Trigonal AlInB2O6 from first principles

AlInB2O6 was built from InBO3 (R-3c) by replacing 50% of the In by Al in an ordered pattern.

GPAW relaxed the cell in PBEsol, with GPAW's PBE PAW data sets, plane waves to 800 eV, Gaussian smearing of 0.02 eV. That geometry also served for G0W0@PBE (VASP). A copy was also relaxed with the machine-learned potential MACE-MPA-0 and LAK (VASP).

Computing times, on virtual CPUs of a shared server
Method | k-points | One run
PBEsol (GPAW) | 6×6×6 | 3.3 min on 2 CPUs
LAK (VASP) | 6×6×6 | not given
HSE03 (VASP) | 3×3×3 | not given
G0W0@PBE (VASP) | 3×3×3 | not given
MACE-MPA-0 | n/a | under 1 s on 1 CPU
One run is the wall time to compute the 10-atom cell from scratch, at fixed geometry with those k-points, plus any analysis of its bands, orbitals and charges, which differs between methods.

The G0W0@PBE k-mesh misses a band edge, which was reached by a step of 0.09 eV along the PBEsol bands.

Band gap (eV): PBEsol gives 4.10, G0W0@PBE gives 6.44, LAK gives 4.91
Formation energy (eV/atom): PBEsol gives −2.447, MACE-MPA-0 gives −2.546, LAK gives −2.704
Volume per atom (Å³): PBEsol gives 9.16, MACE-MPA-0 gives 9.43, LAK gives 9.29
Bulk modulus (GPa): PBEsol gives 191, MACE-MPA-0 gives 182
Harmonic-mean electron mass (m_e): PBEsol gives 0.611, LAK gives 0.612
Harmonic-mean hole mass (m_e): PBEsol gives 2.61, LAK gives 2.70

In PBEsol the gap is indirect; the valence edge is mainly O p; the conduction edge is mainly In s and O s.

At 0 K, PBEsol finds no imaginary vibration at the zone centre. Its PBEsol energy of mixing from InBO3 and AlBO3 in the R-3c structure is −7 meV/atom.

Trigonal, R-3 (No. 148, hexagonal axes), with a = 4.661 Å, c = 14.601 Å
B 6c (0, 0, 0.2423)
O 18f (0.0292, 0.3098, 0.2439)
Al 3b (0, 0, 1/2)
In 3a (0, 0, 0)

Al has 6 O at 1.92 Å; In has 6 O at 2.18 Å; B has 3 O at 1.38 Å.